Relaxed structures: TiMo

Biaxial strain was applied to TiMo in the (001) plane. Positive strain is tensile. Indices refer to the conventional cell of the ordered crystal (Cmmm). On the cubic axes of the simpler crystal in which Ti and Mo aren't told apart, (001) is of the type {110}. The atoms and the rest of the lattice relaxed, so that the only stress is the imposed one.

TiMo (Cmmm), -1% biaxial strain in the (001) plane, relaxed in PBE (VASP):
{"group": "Cmmm", "cell": {"a": 3.146, "b": 4.62, "c": 4.349}, "sites": [["Mo", "2a", 0, 0, 0], ["Ti", "2c", 0, 0.5, 0.5]]}

TiMo (Cmmm), -0.5% biaxial strain in the (001) plane, relaxed in PBE (VASP):
{"group": "Cmmm", "cell": {"a": 3.162, "b": 4.644, "c": 4.323}, "sites": [["Mo", "2a", 0, 0, 0], ["Ti", "2c", 0, 0.5, 0.5]]}

TiMo (Cmmm), +0.5% biaxial strain in the (001) plane, relaxed in PBE (VASP):
{"group": "Cmmm", "cell": {"a": 3.194, "b": 4.69, "c": 4.278}, "sites": [["Mo", "2a", 0, 0, 0], ["Ti", "2c", 0, 0.5, 0.5]]}

TiMo (Cmmm), +1% biaxial strain in the (001) plane, relaxed in PBE (VASP):
{"group": "Cmmm", "cell": {"a": 3.21, "b": 4.714, "c": 4.256}, "sites": [["Mo", "2a", 0, 0, 0], ["Ti", "2c", 0, 0.5, 0.5]]}

TiMo (Cmmm), +1% biaxial strain in the (001) plane, other dimensions held, relaxed in PBE (VASP):
{"group": "Cmmm", "cell": {"a": 3.21, "b": 4.714, "c": 4.3}, "sites": [["Mo", "2a", 0, 0, 0], ["Ti", "2c", 0, 0.5, 0.5]]}
